Crystal record: HfSi3C4 (P-43m)

This crystal was modelled from TiSi3C4 (Amm2; itself made from SiC by substitution) by replacing Ti by Hf, then rearranging the Si and Hf atoms into a pattern of space group Imm2.

Method
The geometry is from HSE06 (VASP, 520 eV cutoff) under symmetry constraints. Single-point runs followed with G0W0@r2SCAN (VASP).

Computing times, on virtual CPUs of a shared Intel Xeon server
Method | k-points | One run
HSE06 (VASP) | 2×2×2 | 4.6 min on 2 CPUs
r2SCAN (VASP) | 6×6×6 | 2.7 min on 1 CPU
r2SCAN+rVV10 (VASP) | 6×6×6 | 4.1 min on 2 CPUs
M06-HF (VASP) | 3×3×3 | 9.7 min on 6 CPUs
G0W0@r2SCAN (VASP) | 3×3×3 | 23 min on 16 CPUs
evGW0@r2SCAN (VASP) | 3×3×3 | 7.7 min on 16 CPUs
RPA@r2SCAN (VASP) | n/a | 37 min on 8 CPUs
One run is the wall time to compute the 16-atom cell from scratch, at fixed geometry with those k-points, plus any analysis of its bands, orbitals and charges, which differs between methods. Semilocal runs correct the energies, forces and stresses of HSE06 (VASP) for a coarse k-mesh, and a single run's time leaves them out. The RPA's time for a cell covers about twenty starts of its program, on the primitive cell and several k-meshes, which count as one run.

The G0W0@r2SCAN k-mesh misses a band edge, which was reached by a step of 0.36 eV along the r2SCAN bands. The formation energy's elemental references include diamond-cubic C. Optical values are for the mean permittivity over polarisations, from direct transitions, broadened by 0.1 eV or more, and lack excitons, local fields and phonons. They have a k-mesh of their own, which can leave them a few per cent off. For G0W0@r2SCAN they come from the transitions of r2SCAN, all moved by the difference between the direct gaps, which can jump by a few tenths of an eV where that gap changes its k-point or its bands. For HSE06 they come from its own bands, often on a coarser mesh. The onset of absorption is not the band gap. In tests on known crystals, it was typically 23% too low in PBEsol and 8% too low in r2SCAN, but 9% too high with the hybrid HSE06. The HSE06 k-mesh is coarse, which can put its gap about 0.1 eV off.

Structure
The crystal is cubic (P-43m). Its 16-atom cell in extended XYZ format, in Å:
16
Lattice="-6.4037 0 0 3.2019 -3.2019 4.5281 -3.2019 3.2019 4.5281" pbc="T T T"
C -6.404 1.491 2.186
C 0 -1.491 6.714
C -4.913 0 4.606
C -1.491 0 4.606
C -4.913 0 0.078
C -1.491 0 0.078
C 0 -1.491 2.186
C -6.404 1.491 6.714
Si -4.803 1.601 5.66
Si -1.601 1.601 5.66
Si 0 0 7.924
Si 1.601 -1.601 5.66
Si -1.601 -1.601 5.66
Si 0 0 3.396
Hf -3.202 0 7.924
Hf -3.202 0 3.396

Properties
Property | Method and value
Band gap (eV) | HSE06 gives 2.31, G0W0@r2SCAN gives 2.15
Formation energy (eV/atom) | HSE06 gives −0.091
Volume per atom (Å³) | HSE06 gives 11.61
Onset of strong absorption (10 per μm), in eV | HSE06 gives 3.50, G0W0@r2SCAN gives 3.36

The self-consistent evGW0@r2SCAN in the program VASP gives a band gap of 2.05 eV. M06-HF typically makes a semiconductor's gap 4.5 eV too wide. The hybrid M06-HF in the program VASP disagrees on the band gap, giving 7.17 eV. PBEsol in the program VASP disagrees on the band gap, giving 1.37 eV.

Stability
At 0 K, PBEsol in the program VASP finds no imaginary vibration at the zone centre. The RPA's numerical error is about 5 meV per atom in a crystal with a clear gap and 15 in one without, or at times three times that, so it doesn't resolve smaller differences. Between two structures, the frozen 4f shell of Hf can add up to 5 meV per atom for each 1% by which their volumes differ. In RPA@r2SCAN (VASP), at the HSE06 geometry, this crystal's formation energy from the elements is −0.105 eV/atom, and another ordering, of space group Amm2, lies within 1 meV/atom of this one.